Relaxed structures: Mn3Ni6InGa2

Films of Mn3Ni6InGa2 with (10-10) faces were cut to different thicknesses. Each has the bulk's composition, and bare surfaces. Indices refer to the conventional cell of the ordered crystal (P-3m1). On the cubic axes of the simpler crystal in which Ga and In aren't told apart, (10-10) is of the type {211}. The in-plane lattice was held at the bulk's, and all atoms relaxed.

The (10-10) surface of Mn3Ni6InGa2 (P-3m1), 3.6 Å film, spin-polarized, relaxed in PBE:
12
Lattice="4.1541 0 0 0 10.268 0 0 0 15.3984" pbc="T T F"
Mn 0 6.929 6.402
Ga 0 1.572 6.495
Ni 0 9.392 6.653
Ni 0 3.944 6.768
Mn 2.077 0 7.699
Ni 2.077 2.474 7.716
In 2.077 5.134 7.699
Ni 2.077 7.794 7.683
Ni 0 6.324 8.63
Ni 0 0.876 8.745
Ga 0 8.696 8.904
Mn 0 3.339 8.996

The (10-10) surface of Mn3Ni6InGa2 (P-3m1), 7.2 Å film, spin-polarized, relaxed in PBE:
24
Lattice="4.1541 0 0 0 10.268 0 0 0 18.996" pbc="T T F"
Ga 0 1.527 6.621
Mn 0 6.943 6.592
Ni 0 3.918 6.682
Ni 0 9.38 6.871
In 2.077 5.224 7.399
Mn 2.077 0.107 7.598
Ni 2.077 2.57 7.584
Ni 2.077 7.89 7.685
Ni 0 0.766 9.035
Mn 0 3.363 8.954
Ni 0 5.932 8.955
Ga 0 8.462 9.068
Ga 2.077 1.806 9.928
Ni 2.077 4.336 10.041
Mn 2.077 6.905 10.042
Ni 2.077 9.502 9.961
Ni 0 2.378 11.311
Ni 0 7.698 11.412
Mn 0 10.161 11.398
In 0 5.044 11.597
Ni 2.077 0.888 12.125
Ni 2.077 6.35 12.314
Mn 2.077 3.325 12.404
Ga 2.077 8.741 12.375

The (10-10) surface of Mn3Ni6InGa2 (P-3m1), 10.8 Å film, spin-polarized, relaxed in PBE:
36
Lattice="4.1541 0 0 0 10.268 0 0 0 22.5936" pbc="T T F"
Mn 0 6.932 6.524
Ga 0 1.491 6.596
Ni 0 3.872 6.604
Ni 0 9.353 6.826
In 2.077 5.161 7.352
Mn 2.077 0.029 7.671
Ni 2.077 2.497 7.652
Ni 2.077 7.81 7.725
Ni 0 6.004 8.829
Mn 0 3.356 8.879
Ni 0 0.82 8.981
Ga 0 8.514 9.031
Ni 2.077 4.23 9.97
Ga 2.077 1.72 10.072
Mn 2.077 6.861 10.104
Ni 2.077 9.446 10.113
Ni 0 2.482 11.243
Mn 0 0 11.297
In 0 5.134 11.297
Ni 0 7.786 11.351
Ni 2.077 0.822 12.48
Mn 2.077 3.407 12.489
Ga 2.077 8.548 12.522
Ni 2.077 6.038 12.623
Ga 0 1.754 13.563
Ni 0 9.448 13.612
Mn 0 6.912 13.715
Ni 0 4.264 13.765
Ni 2.077 2.458 14.869
Ni 2.077 7.771 14.941
Mn 2.077 10.239 14.923
In 2.077 5.107 15.241
Ni 0 0.915 15.768
Ni 0 6.396 15.989
Ga 0 8.777 15.998
Mn 0 3.336 16.07
